Trigonal YScSe2 from first principles

The starting structure is a calculated one from the Alexandria database (agm003615681).

Method
Structure relaxed by r2SCAN in our DFT code. Also run on that structure: the hybrid HSE06 (our DFT code). Relaxed separately: PBEsol (our DFT code) and the machine-learned potential PET-OMat-S.

Computing times, on virtual CPUs of a shared AMD EPYC server
Method | k-points | One run
r2SCAN (our DFT code) | 12×12×6 | 41 s on 1 CPU
r2SCAN (GPAW) | 12×12×6 | not given
PBEsol (our DFT code) | 12×12×6 | 28 s on 1 CPU
r2SCAN+SOC (our DFT code) | 12×12×6 | 56 s on 1 CPU
MS-PBEl (VASP) | 12×12×6 | not given
HSE06 (our DFT code) | 11×11×6 | 40 s on 6 CPUs
HISS (our DFT code) | 11×11×6 | 42 s on 6 CPUs
PET-OMat-S | n/a | under 1 s on 1 CPU
One run is the wall time to compute the 4-atom cell from scratch, at fixed geometry with those k-points, plus any analysis of its bands, orbitals and charges, which differs between methods.

The Fermi velocity is from interpolated bands, which at times puts it 10 to 20% too low. HSE06 tends to make a metal's bands too wide and its moments too large, so a GGA is often nearer to measurement. The density of states is a broadened average over interpolated bands, and can be 20% or more from the value at the Fermi level itself.

Structure
The crystal is trigonal (P-3m1). Its primitive cell in POSCAR format:
YScSe2
1.0
3.8777 0 0
-1.9388 3.3582 0
0 0 6.9081
Sc Se Y
1 2 1
Direct
0 0 0.5
0.3333 0.6667 0.2659
0.6667 0.3333 0.7341
0 0 0

Properties
Property | r2SCAN | HSE06 | PBEsol | PET-OMat-S
Formation energy (eV/atom) | −1.890 | n/a | −1.736 | −1.663
Volume per atom (Å³) | 22.49 | n/a | 21.64 | 22.78
Bulk modulus (GPa) | n/a | n/a | 87 | 79
Density of states at E_F (states/eV per atom) | 0.58 | 0.47 | 0.68 | n/a
Shear modulus (GPa) | n/a | n/a | 49 | 41
Debye temperature from elasticity (K) | n/a | n/a | 352 | 325
Highest phonon at Γ (cm⁻¹) | n/a | n/a | 255 | 239
Mean Fermi velocity (10⁵ m/s) | 4.0 | 4.9 | 3.7 | n/a

It has no band gap in r2SCAN, and the states at the Fermi level are mainly Sc d and Y d. It has none in HSE06 or HISS either.

Stability
At 0 K, PBEsol finds no imaginary vibration at the zone centre.